Relaxed structures from a DFT study of interstitial B in CdSe (P63mc)

They can include metastable forms and reference structures, such as a clean host or a free molecule. Learned potentials proposed many of the starting structures, and made any amorphous part.

A periodic cell (BCd24Se24, charge +3), relaxed in r2SCAN+rVV10:
49
Lattice="8.6326 0 -7.0431 -4.3163 7.476 -7.0431 4.3163 7.476 7.0431" pbc="T T T"
Cd 6.431 8.79 -10.576
Se 4.207 4.896 -7.978
Se 6.248 8.61 -7.967
Se 2.038 8.714 -7.957
Cd 8.547 2.607 -7.052
Cd 6.336 6.142 -7.03
Cd 4.184 9.953 -7.038
Cd 2.468 6.428 -6.868
Cd -2.236 6.621 -6.872
Cd 8.242 9.735 -6.877
Se 4.335 2.519 -4.415
Se 8.62 2.538 -4.434
Se 6.467 6.233 -4.42
Se -0.04 9.982 -4.404
Se 4.33 9.969 -4.415
Se -2.172 6.277 -4.332
Se 2.167 6.26 -4.313
Se 8.605 9.978 -4.349
Se 6.453 13.722 -4.315
Cd 6.49 1.308 -3.553
Cd -0.011 5.014 -3.568
Cd 8.613 5.005 -3.555
Cd 2.144 8.787 -3.634
Cd 4.276 12.448 -3.615
Cd 8.634 12.474 -3.57
Cd 2.216 1.272 -3.541
Cd 4.352 4.981 -3.528
Cd 6.45 8.696 -3.546
B 2.109 11.212 -0.978
Se 2.093 1.431 -0.928
Se 8.649 4.922 -0.919
Se 4.309 5.039 -0.892
Se -0.083 5.092 -0.926
Se 6.587 8.631 -0.93
Se 10.823 8.715 -0.921
Se 2.117 9.227 -0.911
Se 0.379 12.184 -0.915
Se 3.822 12.208 -0.903
Cd 4.277 2.548 0.009
Cd 6.497 6.167 -0.011
Cd 8.67 9.933 0.015
Cd 2.11 5.877 0.157
Cd 10.44 6.412 0.175
Cd 4.611 9.774 0.179
Se 6.495 6.284 2.617
Se 2.172 6.265 2.71
Se 4.338 9.989 2.721
Cd 4.364 5.002 3.389
Cd 2.153 8.77 3.484

A periodic cell (BCd48Se48, charge +3), relaxed in r2SCAN+rVV10:
97
Lattice="0 0 14.0861 12.9489 7.476 0 0 14.9521 0" pbc="T T T"
Cd 12.916 10.075 0.047
Cd 4.308 2.575 0.06
Cd 6.539 6.163 0.053
Cd 8.709 9.919 0.055
Cd 10.691 13.632 0.055
Cd 8.528 17.419 0.059
Cd 2.143 5.827 0.193
Cd 10.431 6.431 0.201
Cd 4.645 9.775 0.212
Cd 6.832 13.916 0.194
Cd 2.121 14.095 0.206
Cd 12.59 17.221 0.204
Se 0.014 2.53 2.661
Se 4.327 2.524 2.673
Se 6.511 6.239 2.667
Se 2.179 6.265 2.715
Se 8.667 9.975 2.668
Se 6.482 13.717 2.723
Se 10.794 13.707 2.667
Se 2.166 13.758 2.75
Se 8.633 17.445 2.67
Se 12.934 17.437 2.74
Se 10.816 21.184 2.722
Se 4.365 9.966 2.756
Cd 2.165 1.331 3.591
Cd 0.002 5.006 3.579
Cd 4.366 5.005 3.572
Cd 6.555 8.707 3.591
Cd 2.175 8.756 3.586
Cd 10.826 8.756 3.576
Cd 0.025 12.461 3.581
Cd 4.321 12.476 3.574
Cd 8.663 12.453 3.585
Cd 6.472 16.239 3.58
Cd 10.753 16.175 3.585
Cd 8.633 19.921 3.58
Se 2.146 1.266 6.206
Se -0.001 4.996 6.2
Se 4.302 4.996 6.193
Se 2.15 8.725 6.205
Se 6.483 8.705 6.206
Se 10.793 8.707 6.196
Se 4.305 12.457 6.195
Se 8.607 12.452 6.202
Se 6.452 16.181 6.2
Se 10.763 16.183 6.2
Se 8.637 19.929 6.201
Se 12.943 19.926 6.201
Cd 4.309 2.504 7.041
Cd 6.471 6.211 7.048
Cd 4.327 9.958 7.022
Cd 8.637 9.957 7.041
Cd 12.931 9.979 7.047
Cd 2.148 13.721 7.017
Cd 10.773 13.69 7.038
Cd 8.607 17.433 7.04
Cd 12.92 17.425 7.032
Cd 2.153 6.233 7.071
Cd 6.458 13.699 7.073
Cd 10.786 21.174 7.065
Se 0.012 2.527 9.692
Se 4.341 2.525 9.686
Se 6.504 6.227 9.693
Se 2.179 6.265 9.738
Se 4.368 9.964 9.681
Se 8.664 9.971 9.687
Se 6.469 13.71 9.74
Se 10.789 13.704 9.683
Se 2.18 13.763 9.678
Se 12.923 17.434 9.69
Se 8.626 17.453 9.686
Se 10.826 21.186 9.732
Cd 2.174 8.771 10.428
Cd 0.05 12.461 10.421
Cd 4.303 12.455 10.438
Cd 2.179 1.308 10.504
Cd 0.007 5.013 10.51
Cd 4.343 5.005 10.527
Cd 6.527 8.711 10.506
Cd 10.819 8.741 10.515
Cd 8.643 12.458 10.509
Cd 6.478 16.216 10.522
Cd 10.759 16.186 10.51
Cd 8.656 19.938 10.513
B 2.142 11.21 13.116
Se 2.137 1.429 13.164
Se 4.348 5.05 13.188
Se 6.618 8.625 13.165
Se 10.868 8.718 13.181
Se 2.148 9.228 13.184
Se 0.423 12.192 13.182
Se 3.853 12.205 13.182
Se 8.573 12.373 13.177
Se 12.894 12.544 13.175
Se 10.604 16.095 13.164
Se 6.378 16.203 13.185
Se 8.671 19.867 13.178

A periodic cell (BCd24Se24, charge +3), relaxed in r2SCAN+rVV10:
49
Lattice="8.6326 0 -7.0431 -4.3163 7.476 -7.0431 4.3163 7.476 7.0431" pbc="T T T"
Cd 2.179 8.681 -10.563
Se 2.161 8.612 -7.954
Se 4.25 4.961 -7.9
Se 6.477 8.818 -7.93
Cd 6.447 6.261 -7.618
Cd 4.226 9.878 -7.054
Cd 8.595 2.411 -7.014
Cd 4.338 2.502 -7.003
Cd 2.063 6.157 -7.039
Cd -2.239 6.285 -7.013
Cd 0.119 9.916 -7.035
Se 4.321 2.396 -4.384
Se 8.668 2.389 -4.39
Se -2.209 6.161 -4.355
Se 2.039 6.33 -4.405
Se 4.408 9.903 -4.447
Se 8.615 9.88 -4.403
Se 0.013 9.976 -4.426
Se 6.451 13.675 -4.416
Cd 9.092 4.848 -3.776
Cd 4.028 4.882 -3.806
Se 6.556 5.951 -3.847
Cd -2.089 8.658 -3.557
Cd 2.203 8.824 -3.558
Cd -0.026 4.955 -3.539
Cd 6.501 8.672 -3.458
Cd 4.42 12.33 -3.467
Cd 0.09 12.392 -3.488
Cd 8.571 12.373 -3.536
Cd 2.172 1.244 -3.388
B 6.532 5.252 -1.977
Se 4.783 4.974 -1.084
Se 8.278 4.96 -1.067
Se 10.744 8.733 -0.913
Se 2.193 8.816 -0.934
Se -0.068 12.459 -0.875
Se 4.207 12.493 -0.863
Se 2.195 1.327 -0.786
Se 0.027 4.92 -0.847
Se 6.428 8.895 -0.846
Cd 1.94 6.443 -0.024
Cd 0.025 9.991 0.018
Cd 10.9 6.352 0.051
Cd 4.267 10.075 0.101
Cd 6.434 6.669 0.403
Se 2.41 6.318 2.534
Se 4.377 9.949 2.703
Se 6.574 6.198 2.87
Cd 2.182 8.786 3.509

A periodic cell (BCd24Se24, charge +1), relaxed in r2SCAN+rVV10:
49
Lattice="8.6326 0 -7.0431 -4.3163 7.476 -7.0431 4.3163 7.476 7.0431" pbc="T T T"
Cd 4.296 5.015 -10.551
Cd 2.197 8.742 -10.535
Se 4.3 4.97 -7.917
Se 2.089 8.659 -7.902
Se 6.441 8.729 -7.906
Cd 6.432 6.22 -7.052
Cd 4.222 9.909 -7.069
Cd 2.134 6.179 -7.029
Cd -0.012 9.953 -7.028
Cd 8.615 9.96 -7.026
Cd 6.455 13.652 -6.99
Se 9.736 3.129 -4.931
Se 4.349 2.492 -4.39
Se -2.17 6.232 -4.435
Se 6.472 6.244 -4.408
Se 2.235 6.265 -4.398
Se 0.213 9.996 -4.386
Se 4.409 10.017 -4.443
Se 8.657 10.008 -4.391
Se 6.462 13.727 -4.368
B 8.296 2.304 -4.218
Cd 0.053 5.059 -3.601
Cd 4.335 4.956 -3.485
Cd 2.346 8.732 -3.49
Cd 6.517 8.749 -3.517
Cd 0.046 12.488 -3.5
Cd 4.334 12.469 -3.49
Cd 8.709 5.407 -3.412
Cd -1.736 8.568 -3.409
Se 2.189 1.195 -0.914
Se 8.612 4.949 -0.865
Se -0.021 5.061 -0.945
Se 2.139 8.727 -0.865
Se 6.454 8.697 -0.879
Se 10.712 8.676 -0.856
Se -0.04 12.44 -0.873
Se 4.3 12.416 -0.856
Se 4.291 4.963 -0.847
Cd -0.034 2.49 -0.518
Cd 2.155 6.244 -0.009
Cd 6.449 6.215 0.004
Cd 4.3 9.93 0.026
Cd 8.574 9.974 0.027
Cd 2.134 13.657 -0.041
Se 6.508 6.222 2.637
Se 2.285 6.393 2.638
Se 4.394 10.017 2.671
Cd 6.538 8.701 3.483
Cd 2.208 8.859 3.535

A periodic cell (BCd48Se48, charge +1), relaxed in r2SCAN+rVV10:
97
Lattice="0 0 14.0861 12.9489 7.476 0 0 14.9521 0" pbc="T T T"
Cd 8.606 9.994 0.04
Cd 10.792 21.166 0.045
Se 1.05 3.108 2.116
Se 6.49 6.248 2.631
Se 2.274 6.409 2.632
Se 0.029 10.006 2.625
Se 4.381 10.044 2.601
Se 2.125 13.717 2.616
Se 6.513 13.725 2.622
Se 10.775 13.691 2.614
Se 4.515 17.47 2.631
Se 8.719 17.474 2.607
Se 10.747 6.243 2.676
Se 8.615 9.94 2.672
B 12.566 9.76 2.821
Cd 4.35 5.013 3.523
Cd 6.455 8.717 3.544
Cd 2.232 8.901 3.54
Cd 8.617 12.418 3.538
Cd 4.334 12.516 3.485
Cd 6.649 16.186 3.538
Cd 10.842 16.201 3.487
Cd 12.896 19.96 3.542
Cd 8.608 4.981 3.551
Cd 0.075 5.433 3.632
Cd 10.779 8.726 3.591
Cd 2.575 16.054 3.643
Se 4.312 12.479 6.127
Se 10.791 16.206 6.13
Se 2.136 1.277 6.196
Se 0.001 4.963 6.187
Se 4.308 4.99 6.152
Se 8.598 4.965 6.185
Se 2.14 8.741 6.166
Se 6.442 8.718 6.178
Se 10.719 8.691 6.231
Se 8.634 12.457 6.169
Se 6.472 16.189 6.165
Se 12.936 19.952 6.173
Cd 4.334 2.512 7.034
Cd 2.168 6.247 7.025
Cd 4.298 9.993 7.03
Cd 2.159 13.702 7.02
Cd 6.471 13.697 7.031
Cd 10.781 13.729 7.016
Cd 8.63 17.426 7.049
Cd 12.929 17.458 7.037
Cd 6.458 6.232 7.064
Cd 12.867 9.932 7.074
Cd 8.577 9.977 7.065
Cd 10.756 21.144 7.062
Se 0.004 2.512 9.722
Se 4.357 2.528 9.668
Se 6.481 6.246 9.701
Se 2.199 6.264 9.658
Se 0.006 9.987 9.675
Se 4.34 10.001 9.669
Se 8.632 9.987 9.7
Se 2.166 13.699 9.656
Se 6.483 13.724 9.669
Se 10.778 13.732 9.653
Se 8.661 17.466 9.684
Se 10.798 21.179 9.698
Cd 0.015 5.062 10.472
Cd 10.766 8.71 10.549
Cd 2.179 8.762 10.518
Cd 8.633 12.479 10.545
Cd 2.215 16.194 10.464
Cd 6.506 16.214 10.527
Cd 4.328 5.006 10.582
Cd 8.635 4.999 10.569
Cd 6.476 8.739 10.56
Cd 0.012 12.471 10.56
Cd 4.333 12.486 10.553
Cd 10.81 16.212 10.556
Se 0.014 5.089 13.132
Se 2.246 16.175 13.125
Se 4.304 4.99 13.226
Se 8.635 5.008 13.209
Se 6.485 8.729 13.201
Se 10.751 8.711 13.221
Se 2.167 8.769 13.165
Se 4.33 12.486 13.194
Se 8.636 12.456 13.191
Se 6.506 16.202 13.171
Se 10.808 16.215 13.196
Se 12.941 19.959 13.203
Cd 0.021 2.515 13.496
Cd 4.331 9.987 14.044
Cd 2.158 13.699 14.048
Cd 10.769 13.725 14.043
Cd 6.472 6.24 14.075
Cd 2.178 6.301 14.065
Cd 0.011 9.987 14.067
Cd 6.491 13.722 14.064
Cd 4.374 17.445 14.061
Cd 8.645 17.466 14.052

A periodic cell (BCd24Se24, charge +1), relaxed in r2SCAN+rVV10:
49
Lattice="8.6326 0 -7.0431 -4.3163 7.476 -7.0431 4.3163 7.476 7.0431" pbc="T T T"
B 4.683 9.651 -11.234
Cd 4.426 4.952 -10.493
Cd 6.503 8.658 -10.502
Cd 1.938 8.583 -10.437
Se 4.334 4.923 -7.857
Se 6.548 8.649 -7.858
Se 2.188 8.687 -7.861
Cd 2.17 6.175 -7.006
Cd 6.47 6.178 -6.99
Cd 0.029 9.944 -6.959
Cd 4.395 9.865 -7.017
Cd 6.489 13.626 -7
Se 7.636 3.104 -4.914
Se 4.209 2.452 -4.353
Se -2.075 6.174 -4.359
Se 2.252 6.227 -4.372
Se 4.309 10.011 -4.386
Se 8.636 9.958 -4.362
Se 6.571 13.675 -4.361
Se 6.429 6.349 -4.344
Se 0.042 9.888 -4.334
Cd 4.359 4.941 -3.475
Cd 0.105 4.991 -3.538
Cd 2.223 8.699 -3.457
Cd 6.444 8.828 -3.455
Cd 0.079 12.365 -3.463
Cd 4.385 12.468 -3.47
Cd 8.652 5.391 -3.359
Se 0.013 4.991 -0.889
Se 10.706 8.611 -0.915
Se 2.227 1.148 -0.812
Se 4.339 4.922 -0.842
Se 8.636 4.907 -0.817
Se 2.196 8.679 -0.82
Se 6.463 8.661 -0.826
Se 0.003 12.399 -0.836
Se 4.34 12.407 -0.832
Cd -0.005 2.409 -0.566
Cd 2.19 6.178 -0.004
Cd 6.473 6.176 0.049
Cd 0.042 9.918 0.05
Cd 8.6 9.909 0.041
Cd 4.335 9.922 0.074
Cd 2.161 13.591 0.061
Se 2.254 6.158 2.642
Se 6.513 6.164 2.683
Se 4.318 9.943 2.723
Cd 2.141 8.667 3.471
Cd 6.428 8.625 3.575

A periodic cell (BCd48Se48, charge +1), relaxed in r2SCAN+rVV10:
97
Lattice="0 0 14.0861 12.9489 7.476 0 0 14.9521 0" pbc="T T T"
Cd 2.147 13.654 0.031
Cd 4.328 17.448 0.046
Se 11.921 10.588 2.103
Se 2.189 6.213 2.612
Se 6.442 6.226 2.619
Se 4.255 9.981 2.595
Se 8.448 9.971 2.631
Se 6.471 13.722 2.626
Se 10.688 13.861 2.627
Se 8.574 17.502 2.603
Se 12.925 17.458 2.619
Se 10.831 21.184 2.608
Se 2.217 13.678 2.663
Se 4.316 17.396 2.68
B 0.363 2.224 2.816
Cd 4.335 4.925 3.54
Cd 8.627 5.025 3.477
Cd 2.131 8.727 3.483
Cd 6.317 8.684 3.539
Cd 4.365 12.438 3.543
Cd 0.057 12.461 3.522
Cd 8.605 12.471 3.508
Cd 10.723 16.35 3.538
Cd 10.427 8.585 3.621
Cd 12.894 12.911 3.642
Cd 2.157 16.154 3.588
Cd 6.49 16.192 3.551
Se 2.143 8.705 6.125
Se 8.629 12.45 6.139
Se 8.632 19.933 6.121
Se 4.315 4.963 6.17
Se 6.465 8.696 6.166
Se 10.813 8.734 6.186
Se 4.344 12.43 6.176
Se 12.942 12.422 6.192
Se 0.008 12.456 6.156
Se 2.222 16.15 6.227
Se 6.5 16.179 6.184
Se 10.792 16.197 6.164
Cd 2.166 6.23 7.02
Cd 6.478 6.204 7.033
Cd 4.3 9.935 7.029
Cd 0.004 9.965 7.025
Cd 8.611 9.971 7.018
Cd 10.767 13.702 7.021
Cd 8.643 17.454 7.046
Cd 10.784 21.159 7.004
Cd 0.075 2.435 7.077
Cd 2.18 13.65 7.058
Cd 6.484 13.691 7.062
Cd 4.363 17.436 7.066
Se 10.794 21.15 9.644
Se 4.324 2.497 9.702
Se 2.183 6.235 9.656
Se 6.477 6.219 9.671
Se 4.295 9.964 9.668
Se 8.594 9.985 9.653
Se 12.944 9.964 9.726
Se 2.159 13.689 9.694
Se 6.48 13.704 9.699
Se 10.756 13.716 9.657
Se 12.944 17.433 9.663
Se 8.611 17.457 9.682
Cd 2.145 8.719 10.549
Cd 6.448 8.712 10.518
Cd 10.727 8.69 10.456
Cd 0.002 12.443 10.54
Cd 4.325 12.449 10.549
Cd 12.942 12.519 10.464
Cd 2.19 16.174 10.547
Cd 10.774 16.212 10.52
Cd 4.325 4.985 10.558
Cd 8.633 4.991 10.557
Cd 8.628 12.455 10.581
Cd 6.473 16.194 10.568
Se 10.692 8.677 13.116
Se 12.927 12.543 13.124
Se 4.306 4.96 13.202
Se 8.61 4.983 13.196
Se 2.13 8.715 13.19
Se 6.437 8.704 13.164
Se 8.635 12.444 13.225
Se 4.307 12.458 13.19
Se 2.189 16.157 13.218
Se 6.451 16.184 13.207
Se 10.772 16.221 13.166
Se 12.946 19.932 13.187
Cd 12.919 9.965 13.464
Cd 2.168 6.227 14.045
Cd 4.294 9.963 14.037
Cd 8.607 17.436 14.048
Cd 10.784 21.153 14.04
Cd 6.454 6.228 14.063
Cd 8.568 9.948 14.065
Cd 6.463 13.692 14.07
Cd 10.763 13.753 14.056
Cd 12.928 17.442 14.063

A periodic cell (BCd24Se24, charge +1), relaxed in r2SCAN+rVV10:
49
Lattice="8.6326 0 -7.0431 -4.3163 7.476 -7.0431 4.3163 7.476 7.0431" pbc="T T T"
Se 4.169 4.96 -7.968
Se 2.101 8.781 -7.903
Se 6.4 8.828 -7.887
Cd 6.385 6.261 -7.669
Cd 2.075 6.289 -7.066
Cd 4.269 2.509 -6.953
Cd 8.593 2.51 -7.047
Cd -2.259 6.264 -6.977
Cd 4.213 10.028 -6.976
Cd 8.595 9.997 -6.985
Se 6.524 5.105 -4.964
Se 8.687 2.412 -4.392
Se 2.173 6.376 -4.416
Se -0.023 10.046 -4.385
Se 8.516 9.96 -4.357
Se 4.295 10.133 -4.353
Se 6.432 13.803 -4.384
Se 4.209 2.464 -4.316
Se -2.173 6.207 -4.323
B 6.265 6.682 -4.129
Cd 0.07 5.027 -3.574
Cd 8.538 12.46 -3.581
Cd 6.452 1.323 -3.492
Cd -2.091 8.702 -3.5
Cd 2.166 8.874 -3.493
Cd 4.287 12.6 -3.451
Cd 8.986 4.802 -3.378
Cd 4.104 4.944 -3.445
Cd 6.34 8.767 -3.405
Cd 10.7 8.832 -3.442
Se 0.021 4.999 -0.917
Se 4.276 5.03 -0.851
Se 2.096 8.771 -0.858
Se 2.11 1.264 -0.835
Se 8.531 5.049 -0.843
Se 6.395 8.846 -0.775
Se 10.726 8.763 -0.812
Se -0.081 12.482 -0.837
Se 4.219 12.521 -0.818
Cd 4.256 2.523 0.02
Cd 2.122 6.297 0.016
Cd 10.717 6.259 0.027
Cd 6.383 6.354 0.012
Cd 4.21 10.038 0.065
Se 6.434 6.266 2.644
Se 2.164 6.343 2.661
Se 4.244 10.006 2.697
Cd 4.309 5.047 3.564
Cd 6.357 8.711 3.572

A periodic cell (BCd48Se48, charge +1), relaxed in r2SCAN+rVV10:
97
Lattice="0 0 14.0861 12.9489 7.476 0 0 14.9521 0" pbc="T T T"
Cd 0.005 2.518 0.012
Cd 4.292 10.041 0.013
Cd 8.693 10.041 0.041
Cd 2.142 13.732 0.022
Cd 6.495 13.724 0.038
Cd 6.495 6.347 0.066
Se 0.017 2.497 2.646
Se 2.161 6.255 2.597
Se 10.827 6.257 2.637
Se 0.014 9.979 2.635
Se 10.818 13.68 2.632
Se 4.341 17.41 2.593
Se 8.646 17.398 2.627
Se 6.49 6.25 2.707
Se 4.291 10.011 2.657
Se 8.669 9.989 2.674
Se 2.165 13.705 2.655
Se 6.506 13.711 2.677
Cd 4.281 4.945 3.415
Cd 8.696 19.892 3.424
Cd 0.032 4.987 3.514
Cd 2.157 8.725 3.527
Cd 10.816 8.737 3.541
Cd 6.461 8.814 3.482
Cd 0.007 12.462 3.528
Cd 4.338 12.499 3.546
Cd 2.176 16.199 3.491
Cd 10.828 16.168 3.477
Cd 8.661 12.472 3.558
Cd 6.479 16.201 3.551
Se 4.254 4.919 6.077
Se 2.149 16.177 6.136
Se 10.832 16.174 6.126
Se 8.716 19.887 6.084
Se 0.025 4.973 6.155
Se 2.191 8.73 6.171
Se 10.795 8.733 6.186
Se 6.483 8.788 6.164
Se 0.003 12.439 6.168
Se 4.347 12.465 6.182
Se 8.635 12.451 6.192
Se 6.485 16.225 6.192
Cd 6.476 6.226 6.378
Cd 0.021 2.492 7.037
Cd 2.165 6.245 7.015
Cd 10.818 6.247 7.019
Cd 0.016 9.952 7.042
Cd 2.167 13.691 7.008
Cd 6.491 13.724 7.047
Cd 10.809 13.694 7.002
Cd 4.288 17.399 7.048
Cd 8.693 17.405 7.016
Cd 4.308 9.99 7.101
Cd 8.67 9.974 7.113
Se 6.553 5.062 9.126
Se 10.832 13.612 9.648
Se 2.152 13.658 9.649
Se 2.2 6.265 9.666
Se 10.804 6.264 9.674
Se 0.002 9.947 9.679
Se 12.937 9.936 9.675
Se 8.576 9.982 9.739
Se 4.319 10.053 9.729
Se 6.498 13.716 9.685
Se 4.251 17.301 9.701
Se 8.741 17.272 9.672
B 6.386 6.678 9.896
Cd 0.061 4.95 10.53
Cd 0.005 12.445 10.54
Cd 2.187 8.782 10.569
Cd 10.743 8.774 10.595
Cd 4.337 12.535 10.602
Cd 8.636 12.477 10.587
Cd 10.905 16.039 10.591
Cd 2.063 16.096 10.588
Cd 6.494 16.192 10.567
Cd 4.076 4.772 10.658
Cd 6.408 8.748 10.675
Cd 9.022 19.647 10.705
Se 2.152 1.262 13.215
Se 0.028 4.99 13.171
Se 4.381 5.018 13.227
Se 8.624 5.013 13.247
Se 2.181 8.74 13.201
Se 10.803 8.737 13.225
Se 0.013 12.466 13.182
Se 4.322 12.525 13.232
Se 8.658 12.511 13.222
Se 6.492 16.206 13.194
Se 10.818 16.216 13.216
Se 6.497 8.835 13.303
Cd 2.163 6.247 14.043
Cd 4.33 17.439 14.033
Cd 0.027 9.984 14.084
Cd 10.834 13.725 14.077
Cd 8.638 17.44 14.078
Cd 10.833 21.197 14.083

A periodic cell (BCd48Se48, charge +1), relaxed in r2SCAN+rVV10:
97
Lattice="0 0 14.0861 12.9489 7.476 0 0 14.9521 0" pbc="T T T"
Cd 0.001 2.523 0.008
Cd 6.489 6.352 0.031
Cd 4.291 10.034 0.041
Cd 8.687 10.032 0.041
Cd 2.149 13.729 0.021
Cd 6.495 13.731 0.036
Cd 10.832 13.723 0.003
Se 0.003 2.506 2.648
Se 2.151 6.258 2.61
Se 0.019 9.979 2.63
Se 10.812 13.702 2.644
Se 4.332 17.416 2.616
Se 8.649 17.425 2.628
Se 10.845 21.211 2.626
Se 6.493 6.233 2.69
Se 4.316 9.981 2.672
Se 8.658 9.986 2.677
Se 2.167 13.7 2.658
Se 6.493 13.72 2.673
Cd 4.277 4.956 3.416
Cd 8.711 19.92 3.422
Cd 2.157 1.248 3.487
Cd 0.024 4.991 3.514
Cd 2.163 8.735 3.523
Cd 10.806 8.735 3.542
Cd 6.489 8.763 3.5
Cd 0.018 12.453 3.533
Cd 4.331 12.472 3.531
Cd 8.653 12.478 3.543
Cd 6.491 16.209 3.543
Cd 10.82 16.196 3.485
Se 4.255 4.927 6.078
Se 2.158 16.187 6.135
Se 10.828 16.174 6.131
Se 8.724 19.89 6.085
Se 0.02 4.97 6.158
Se 2.179 8.728 6.163
Se 10.79 8.73 6.18
Se 6.476 8.779 6.169
Se 0.013 12.442 6.172
Se 4.342 12.461 6.17
Se 8.64 12.453 6.184
Se 6.489 16.22 6.189
Cd 6.482 6.216 6.407
Cd 0.018 2.479 7.032
Cd 2.159 6.242 7.001
Cd 0.011 9.947 7.033
Cd 2.176 13.701 7.002
Cd 6.49 13.717 7.045
Cd 10.81 13.692 7.018
Cd 4.299 17.41 7.045
Cd 8.687 17.409 7.016
Cd 10.824 21.194 7.015
Cd 4.3 9.991 7.086
Cd 8.656 9.977 7.092
Se 6.536 5.048 9.132
Se 2.15 13.658 9.648
Se 2.199 6.273 9.655
Se 10.803 6.269 9.667
Se 0.008 9.938 9.677
Se 12.936 9.938 9.677
Se 4.337 10.045 9.719
Se 8.583 9.973 9.728
Se 10.828 13.617 9.659
Se 6.498 13.704 9.688
Se 4.248 17.302 9.696
Se 8.736 17.286 9.674
B 6.414 6.674 9.89
Cd 0.055 4.955 10.529
Cd 0.004 12.435 10.531
Cd 2.202 8.775 10.569
Cd 10.75 8.769 10.593
Cd 4.327 12.527 10.606
Cd 8.646 12.46 10.59
Cd 2.066 16.091 10.598
Cd 10.895 16.056 10.592
Cd 6.495 16.176 10.567
Cd 4.065 4.774 10.663
Cd 6.426 8.733 10.666
Cd 9.001 19.673 10.694
Se 2.157 1.271 13.227
Se 0.027 4.998 13.175
Se 4.37 5.018 13.236
Se 8.62 5.018 13.246
Se 2.186 8.743 13.204
Se 10.798 8.741 13.225
Se 0.015 12.473 13.176
Se 4.323 12.514 13.241
Se 8.656 12.502 13.228
Se 6.497 16.214 13.2
Se 10.818 16.218 13.219
Se 6.486 8.832 13.3
Cd 2.166 6.251 14.058
Cd 0.032 9.99 14.076
Cd 4.339 17.445 14.069
Cd 8.647 17.445 14.08
Cd 10.827 21.197 14.075

A periodic cell (BCd24Se24, charge +3), relaxed in HSE06:
49
Lattice="8.6326 0 -7.0431 -4.3163 7.476 -7.0431 4.3163 7.476 7.0431" pbc="T T T"
B 4.346 7.495 -11.569
Se 6.484 8.719 -7.863
Se 4.291 4.941 -7.838
Se 2.121 8.719 -7.846
Cd 2.138 6.215 -7.067
Cd 6.443 6.221 -7.074
Cd 4.301 9.946 -7.087
Se 6.961 13.982 -4.459
Se 8.662 1.995 -4.444
Se 4.209 2.59 -4.428
Se 6.459 6.211 -4.431
Se 2.132 6.296 -4.425
Se -2.571 6.515 -4.443
Se 8.659 9.832 -4.426
Se 4.406 9.985 -4.442
Se 0.19 10.075 -4.429
Cd 2.132 1.285 -3.504
Cd 4.288 5.063 -3.513
Cd 2.274 8.748 -3.497
Cd 6.481 8.684 -3.499
Cd -1.798 8.937 -3.352
Cd 6.185 1.427 -3.345
Cd 0.4 4.771 -3.314
Cd 8.643 5.435 -3.33
Cd 8.674 12.124 -3.339
Cd 3.922 12.238 -3.323
Se 2.161 1.258 -0.883
Se 4.292 4.98 -0.895
Se 2.156 8.7 -0.884
Se 6.439 8.695 -0.883
Se 10.736 8.705 -0.899
Se -0.001 12.414 -0.894
Se -0.02 4.946 -0.785
Se 8.629 4.988 -0.798
Se 4.275 12.442 -0.786
Cd -0.041 2.415 -0.118
Cd 10.828 6.226 -0.119
Cd 2.1 13.724 -0.115
Cd 4.276 2.521 0
Cd 2.162 6.227 -0.021
Cd 6.419 6.22 -0.021
Cd 0.032 9.946 -0.003
Cd 4.298 9.913 -0.001
Cd 8.582 9.898 -0.005
Se 2.206 6.177 2.619
Se 6.521 6.309 2.62
Se 4.283 9.966 2.637
Cd 4.39 5.06 3.53
Cd 2.198 8.654 3.518

A periodic cell (BCd24Se24, charge +2, net moment 1 μB), relaxed in HSE06:
49
Lattice="8.6326 0 -7.0431 -4.3163 7.476 -7.0431 4.3163 7.476 7.0431" pbc="T T T"
Cd 4.381 5.001 -10.576
Se 4.341 9.942 -10.28
Cd 1.988 8.604 -10.227
Se 4.286 4.96 -7.937
Se 6.529 8.521 -7.643
Se 1.961 8.675 -7.64
Cd 6.502 5.958 -6.984
Cd 2.096 6.116 -6.98
Cd 4.288 9.906 -7.02
Cd 6.614 13.805 -6.99
Cd 8.595 2.433 -5.655
Se 4.436 2.437 -4.488
Se -2.152 6.292 -4.479
Se 6.537 6.12 -4.361
Se -0.073 9.949 -4.361
Se 4.335 9.94 -4.368
Se 6.549 13.768 -4.364
Se 2.188 6.166 -4.35
Se 8.678 9.972 -4.349
Cd -0.029 4.91 -3.796
Cd 2.143 8.705 -3.601
Cd 6.506 8.662 -3.605
Cd 4.374 12.46 -3.604
Cd 4.351 4.906 -3.533
Cd 8.668 5.171 -3.195
Cd -1.949 8.577 -3.19
Se 1.744 1.425 -1.057
Se -0.038 4.464 -1.056
Se 11.176 8.886 -1.076
Se 4.334 4.922 -0.894
Se 2.09 8.569 -0.941
Se 6.556 8.677 -0.942
Se -0.042 12.384 -0.89
Se 4.243 12.483 -0.945
B -0.025 2.428 -0.823
Se 8.71 5.069 -0.601
Cd 4.289 9.906 -0.28
Cd 2.115 6.055 -0.115
Cd 8.716 9.949 -0.114
Cd 2.058 13.715 -0.102
Cd 4.072 2.502 0.058
Cd 6.431 6.235 0.058
Cd 0.042 9.907 0.066
Se 4.344 9.93 2.384
Se 2.11 6.125 2.554
Se 6.461 6.207 2.691
Cd 2.237 8.656 3.216
Cd 6.504 8.754 3.241
Cd 4.291 4.976 3.515
